Relaxed structures: Zn3SSe2

In Zn3SSe2, every Zn atom was replaced by Mg or Cd. Each began in the structure of Zn3SSe2, and the atoms and the lattice relaxed within its symmetry.

Cd3SSe2 (P3m1), relaxed in PBE (VASP):
{"group": "P3m1", "cell": {"a": 4.32, "c": 10.593}, "sites": [["Cd", "1a", 0, 0, 0.3243], ["Cd", "1b", "1/3", "2/3", 0.0088], ["Cd", "1c", "2/3", "1/3", 0.6664], ["S", "1a", 0, 0, 0.0817], ["Se", "1b", "1/3", "2/3", 0.7553], ["Se", "1c", "2/3", "1/3", 0.4135]]}
